Relaxed structures: In2TeSe

In a sheet of In2TeSe, every In atom was replaced by Al or Ga. Each began in the structure of In2TeSe, and the atoms and the in-plane lattice relaxed within its symmetry.

A sheet of In2TeSe, relaxed in PBEsol (VASP):
4
Lattice="4.1453 0 0 -2.0727 3.59 0 0 0 18.4582" pbc="T T F"
Se 2.073 1.197 6.512
In 0 0 7.714
In 0 0 10.485
Te 2.073 1.197 11.952
